Computed properties of Zr2Nb3Cr (R-3m)

This crystal was modelled from Zr2V3Cr (R-3m) by replacing V by Nb.

Method
r2SCAN: meta-GGA DFT (VASP), gave the structure
PBEsol: plane-wave DFT (Quantum ESPRESSO), relaxed for itself
PET-OMat-S: machine-learned potential, relaxed for itself
LDA: plane-wave DFT (VASP), at the r2SCAN geometry

Computing times, on virtual CPUs of a shared Intel Xeon server
Method | k-points | One run
r2SCAN (VASP) | 8×8×8 | not given
r2SCAN (GPAW) | 8×8×8 | 2.4 min on 8 CPUs
PBEsol (Quantum ESPRESSO) | 8×8×8 | not given
LDA (VASP) | 8×8×8 | not given
OFR2 (VASP) | 8×8×8 | not given
PET-OMat-S | n/a | under 1 s on 1 CPU
One run is the wall time to compute the 6-atom cell from scratch, at fixed geometry with those k-points, plus any analysis of its bands, orbitals and charges, which differs between methods.

The properties listed below are for a state with no moment on Cr. The density of states is a broadened average over interpolated bands, and can be 20% or more from the value at the Fermi level itself.

Properties
Formation energy (eV/atom): r2SCAN gives 0.106, PBEsol gives 0.056, PET-OMat-S gives 0.041
Volume per atom (Å³): r2SCAN gives 18.86, PBEsol gives 18.27, PET-OMat-S gives 19.10
Bulk modulus (GPa): PET-OMat-S gives 143
Density of states at E_F (states/eV per atom): r2SCAN gives 1.47, PBEsol gives 1.54, LDA gives 1.60

It has no band gap in r2SCAN, and the states at the Fermi level are mainly Nb d, Cr d and Zr d.

Stability
At 0 K, PET-OMat-S finds no imaginary vibration in a supercell of 48 atoms. In r2SCAN it is unstable against its elements.

Structure
The crystal is trigonal, R-3m (No. 166, hexagonal axes), with a = 5.626 Å, c = 12.387 Å. Its sites are Nb 9d (0, 1/2, 1/2); Cr 3a (0, 0, 0); Zr 6c (0, 0, 0.3742).